Computed properties of FeMn3Ni3 (P1)

This crystal was built from FeCo3Pd3 (Cm; itself made from Co by substitution) by replacing Co by Mn, then replacing Pd by Ni.

We optimised the atoms and lattice with plane-wave PBEsol in our DFT code. We then ran the hybrid HSE06 (our DFT code) and r2SCAN (VASP) on the result.

Computing times, on virtual CPUs of a shared AMD EPYC server
Method | k-points | One run
PBEsol (our DFT code) | 7×6×4 | 4.9 min on 2 CPUs
r2SCAN (VASP) | 7×6×4 | not given
HSE06 (our DFT code) | 7×6×4 | 5.7 min on 16 CPUs
One run is the wall time to compute the 14-atom cell from scratch, at fixed geometry with those k-points, plus any analysis of its bands, orbitals and charges, which differs between methods.

The formation energy's elemental references include antiferromagnetic fcc Mn. HSE06 tends to make a metal's bands too wide and its moments too large, so a GGA is often nearer to measurement. The density of states is a broadened average over interpolated bands, and can be 20% or more from the value at the Fermi level itself. Bulk FeMn3Ni3 was computed with one antiparallel order, which can lower its symmetry. At its relaxed geometry under PBEsol, the parallel order ends about 40 meV per magnetic atom higher, and no other order was tried.

data_FeMn3Ni3
_symmetry_space_group_name_H-M 'P1'
_symmetry_Int_Tables_number 1
_cell_length_a 2.455
_cell_length_b 4.254
_cell_length_c 7.443
_cell_angle_alpha 84.03
_cell_angle_beta 89.63
_cell_angle_gamma 73.74
loop_
_atom_site_label
_atom_site_fract_x
_atom_site_fract_y
_atom_site_fract_z
Fe1 0.7079 0.5734 0.8561
Mn1 0.4257 0.1532 0.7146
Mn2 0.1682 0.7106 0.5776
Mn3 0.5514 0.8532 0.2839
Ni1 0.9992 0.9989 0.9968
Ni2 0.861 0.2851 0.4298
Ni3 0.2866 0.4255 0.1411

Property | PBEsol | HSE06 | r2SCAN
Formation energy (eV/atom) | −0.002 | n/a | n/a
Spin moment per atom (μB) | 0.00 | 0.14 | 0.00
Volume per atom (Å³) | 10.60 | n/a | n/a
Density of states within 0.4 eV of E_F (states/eV per atom) | 1.27 | 0.39 | 0.96

It has no band gap in PBEsol, and the states at the Fermi level are mainly Mn d and Ni d. It has none in HSE06 either. The machine-learned potential SevenNet-l3i5 has no result, as it relaxes the parent to another structure.